Relaxed structures: Ta5Nb3C8

One point defect at a time was put into Ta5Nb3C8: C vacancy (site 4 of 4); Nb vacancy (site 1 of 2); Ta vacancy (site 2 of 2). The perfect cell has 32 atoms. Its lattice was held, and the atoms relaxed.

A neutral C vacancy (site 4 of 4) in Ta5Nb3C8 (P4/mmm), 32-atom cell, relaxed in r2SCAN:
{"group": "I4/mmm", "cell": {"a": 8.952, "c": 8.911}, "sites": [["C", "2b", 0, 0, 0.5], ["C", "4c", 0, 0.5, 0], ["C", "8h", 0.2497, 0.2497, 0], ["C", "16n", 0, 0.2478, 0.2493], ["Nb", "4d", 0, 0.5, 0.25], ["Nb", "8f", 0.25, 0.25, 0.25], ["Ta", "4e", 0, 0, 0.2577], ["Ta", "8i", 0, 0.2592, 0], ["Ta", "8j", 0, 0.2504, 0.5]]}

A neutral C vacancy (site 4 of 4) in Ta5Nb3C8 (P4/mmm), 32-atom cell, relaxed in PBEsol:
{"group": "I4/mmm", "cell": {"a": 8.899, "c": 8.862}, "sites": [["C", "2b", 0, 0, 0.5], ["C", "4c", 0, 0.5, 0], ["C", "8h", 0.2495, 0.2495, 0], ["C", "16n", 0, 0.2481, 0.2492], ["Nb", "4d", 0, 0.5, 0.25], ["Nb", "8f", 0.25, 0.25, 0.25], ["Ta", "4e", 0, 0, 0.2581], ["Ta", "8i", 0, 0.2594, 0], ["Ta", "8j", 0, 0.2504, 0.5]]}

A neutral Nb vacancy (site 1 of 2) in Ta5Nb3C8 (P4/mmm), 32-atom cell, relaxed in r2SCAN:
{"group": "Fmmm", "cell": {"a": 8.911, "b": 12.661, "c": 12.661}, "sites": [["C", "8d", 0.25, 0, 0.25], ["C", "8e", 0.25, 0.25, 0], ["C", "8f", 0.25, 0.25, 0.25], ["C", "8g", 0.2495, 0, 0], ["C", "16m", 0, 0.1241, 0.1258], ["C", "16m", 0, 0.1249, 0.3735], ["Nb", "4a", 0, 0, 0], ["Nb", "8c", 0, 0.25, 0.25], ["Nb", "8h", 0, 0.2451, 0.5], ["Ta", "8i", 0, 0, 0.2551], ["Ta", "32p", 0.2455, 0.123, 0.3779]]}

A neutral Nb vacancy (site 1 of 2) in Ta5Nb3C8 (P4/mmm), 32-atom cell, relaxed in PBEsol:
{"group": "Fmmm", "cell": {"a": 8.862, "b": 12.586, "c": 12.586}, "sites": [["C", "8d", 0.25, 0, 0.25], ["C", "8e", 0.25, 0.25, 0], ["C", "8f", 0.25, 0.25, 0.25], ["C", "8g", 0.2495, 0, 0.5], ["C", "16m", 0, 0.1243, 0.1257], ["C", "16m", 0, 0.1246, 0.3742], ["Nb", "4a", 0, 0, 0], ["Nb", "8c", 0, 0.25, 0.25], ["Nb", "8h", 0, 0.2459, 0.5], ["Ta", "8i", 0, 0, 0.2545], ["Ta", "32p", 0.246, 0.1233, 0.3775]]}

A neutral Ta vacancy (site 2 of 2) in Ta5Nb3C8 (P4/mmm), 32-atom cell, relaxed in r2SCAN:
{"group": "I4/mmm", "cell": {"a": 8.952, "c": 8.911}, "sites": [["C", "4d", 0, 0.5, 0.25], ["C", "4e", 0, 0, 0.2532], ["C", "8f", 0.25, 0.25, 0.25], ["C", "8i", 0, 0.251, 0], ["C", "8j", 0, 0.2482, 0.5], ["Nb", "4c", 0, 0.5, 0], ["Nb", "8h", 0.2439, 0.2439, 0], ["Ta", "2b", 0, 0, 0.5], ["Ta", "16n", 0, 0.2458, 0.2452]]}

A neutral Ta vacancy (site 2 of 2) in Ta5Nb3C8 (P4/mmm), 32-atom cell, relaxed in PBEsol:
{"group": "I4/mmm", "cell": {"a": 8.899, "c": 8.862}, "sites": [["C", "4d", 0, 0.5, 0.25], ["C", "4e", 0, 0, 0.2518], ["C", "8f", 0.25, 0.25, 0.25], ["C", "8i", 0, 0.2499, 0], ["C", "8j", 0, 0.2486, 0.5], ["Nb", "4c", 0, 0.5, 0], ["Nb", "8h", 0.2448, 0.2448, 0], ["Ta", "2b", 0, 0, 0.5], ["Ta", "16n", 0, 0.2464, 0.2457]]}
